Cubic YPt2Sn from first principles

This crystal was derived from YPd2Sn (Fm-3m) by replacing Pd by Pt.

How was it computed?
VASP relaxed the cell in PBEsol, with PBE PAW potentials (Y_sv, Sn_d, Pt), a 450 eV cutoff, Gaussian smearing of 0.1 eV. A copy was also relaxed with the machine-learned potential PET-OMAD-S, LAK (VASP) and LDA (GPAW).

Computing times, on virtual CPUs of a shared Intel Xeon server
Method | k-points | One run
PBEsol (VASP) | 9×9×9 | not given
LDA (GPAW) | 9×9×9 | 45 s on 2 CPUs
LAK (VASP) | 9×9×9 | not given
PET-OMAD-S | n/a | under 1 s on 1 CPU
One run is the wall time to compute the 4-atom cell from scratch, at fixed geometry with those k-points, plus any analysis of its bands, orbitals and charges, which differs between methods.

A machine-learned potential finds that this structure, once disturbed, distorts and gains at least 60 meV per atom. PBEsol: This metal's shear constants change too much with the k-mesh or smearing to give. The Fermi velocity is from interpolated bands, which at times puts it 10 to 20% too low. The density of states is a broadened average over interpolated bands, and can be 20% or more from the value at the Fermi level itself.

What does the calculation predict?
Formation energy (eV/atom): PBEsol gives −0.895, LAK gives −0.898, LDA gives −0.902
Volume per atom (Å³): PBEsol gives 19.03, PET-OMAD-S gives 19.02, LAK gives 20.35, LDA gives 18.53
Density of states at E_F (states/eV per atom): PBEsol gives 0.50, LAK gives 0.47, LDA gives 0.50
Highest phonon at Γ (cm⁻¹): PBEsol gives 175, PET-OMAD-S gives 174, LAK gives 169, LDA gives 179
Mean Fermi velocity (10⁵ m/s): PBEsol gives 7.4, LAK gives 8.2, LDA gives 7.3

It has no band gap in PBEsol.

What is known of its stability?
At 0 K, PET-OMAD-S finds it unstable against strain.

Where are the atoms?
data_YPt2Sn
_symmetry_space_group_name_H-M 'Fm-3m'
_symmetry_Int_Tables_number 225
_cell_length_a 6.728
_cell_length_b 6.728
_cell_length_c 6.728
_cell_angle_alpha 90
_cell_angle_beta 90
_cell_angle_gamma 90
loop_
_atom_site_label
_atom_site_fract_x
_atom_site_fract_y
_atom_site_fract_z
Y1 0 0 0.5
Pt1 0.25 0.25 0.25
Sn1 0 0 0